Monoclinic Zn7SeSTe5 from first principles

This crystal was built from Hg7S2Te5 (Cm; itself made from HgTe by substitution) by replacing 50% of the S by Se in an ordered pattern, then replacing Hg by Zn.

The geometry is from r2SCAN (VASP, 450 eV cutoff) under symmetry constraints. Values from LDA (VASP) and the machine-learned potential PET-MAD-S 1.6 follow a separate relaxation.

Computing times, on virtual CPUs of a shared server
Method | k-points | One run
r2SCAN (VASP) | 6×6×3 | 5.5 min on 16 CPUs
LDA (VASP) | 6×6×3 | 3.5 min on 4 CPUs
SCAN (VASP) | 6×6×3 | 9.9 min on 12 CPUs
PET-MAD-S 1.6 | n/a | under 1 s on 1 CPU
One run is the wall time to compute the 14-atom cell from scratch, at fixed geometry with those k-points, plus any analysis of its bands, orbitals and charges, which differs between methods.

Spin-orbit coupling is left out of the properties listed below, though the crystal holds Te. The formation energy's elemental references include the S8 molecule.

The crystal is monoclinic (Cm). Its primitive cell in fractional coordinates:
a, b, c = 4.215, 9.365, 10.284 Å; α, β, γ = 111.15°, 90°, 103.01°
Se 0.2864 0.5727 0.6176
S 0.7145 0.429 0.8841
Te 0.5791 0.1581 0.4685
Te 0.4201 0.8401 0.0355
Te 0.1443 0.2886 0.1681
Te 0.0016 0.0031 0.7505
Te 0.8529 0.7058 0.3253
Zn 0.9956 0.9911 0.0002
Zn 0.8509 0.7019 0.5808
Zn 0.714 0.4279 0.113
Zn 0.5822 0.1644 0.727
Zn 0.4308 0.8616 0.2979
Zn 0.2735 0.5469 0.8504
Zn 0.1543 0.3086 0.4311

At 0 K, PET-MAD-S 1.6 finds no imaginary vibration in a supercell of 56 atoms.

Property | Method and value
Band gap (eV) | r2SCAN gives 1.49, LDA gives 0.98
Formation energy (eV/atom) | r2SCAN gives −0.637, LDA gives −0.475, PET-MAD-S 1.6 gives −0.667
Volume per atom (Å³) | r2SCAN gives 26.25, LDA gives 24.93, PET-MAD-S 1.6 gives 26.23
Bulk modulus (GPa) | PET-MAD-S 1.6 gives 51

In r2SCAN the gap is direct; the valence edge is mainly Te p; the conduction edge is mainly Zn s and Te s.